Tetragonal La2GaAlS6 from first principles

La2GaAlS6 was modelled from La2GaAlO6 (P4/mmm; itself made from LaAlO3 by substitution) by replacing O by S.

Method
The geometry is from PBEsol (VASP, 520 eV cutoff) under symmetry constraints. Values from the machine-learned potential MACE-MPA-0 follow a separate relaxation.

Computing times, on virtual CPUs of a shared server
Method | k-points | One run
PBEsol (VASP) | 8×8×4 | 2.4 min on 6 CPUs
MACE-MPA-0 | n/a | under 1 s on 1 CPU
One run is the wall time to compute the 10-atom cell from scratch, at fixed geometry with those k-points, plus any analysis of its bands, orbitals and charges, which differs between methods.

A machine-learned potential finds that this structure, once disturbed, distorts and gains at least 253 meV per atom. The density of states is a broadened average over interpolated bands, and can be 20% or more from the value at the Fermi level itself. The orbitals' densities at the program's own Fermi level add up to more than the PBEsol density of states. Two such values in three are over 10% too low, and some by half. The formation energy's elemental references include the S8 molecule.

Structure
The crystal is tetragonal (P4/mmm). Its primitive cell in POSCAR format:
La2GaAlS6
1.0
4.6464 0 0
0 4.6464 0
0 0 9.3219
S Al Ga La
6 1 1 2
Direct
0.5 0 0
0 0.5 0
0 0 0.2469
0.5 0 0.5
0 0.5 0.5
0 0 0.7531
0 0 0
0 0 0.5
0.5 0.5 0.2486
0.5 0.5 0.7514

Properties
Formation energy (eV/atom): PBEsol gives −1.298, MACE-MPA-0 gives −1.246
Volume per atom (Å³): PBEsol gives 20.12, MACE-MPA-0 gives 20.78
Density of states at E_F (states/eV per atom): PBEsol gives 0.16

It has no band gap in PBEsol, and the states at the Fermi level are mainly S p.

Stability
At 0 K, MACE-MPA-0 finds it unstable, with imaginary vibration at the zone centre (down to 107i cm⁻¹).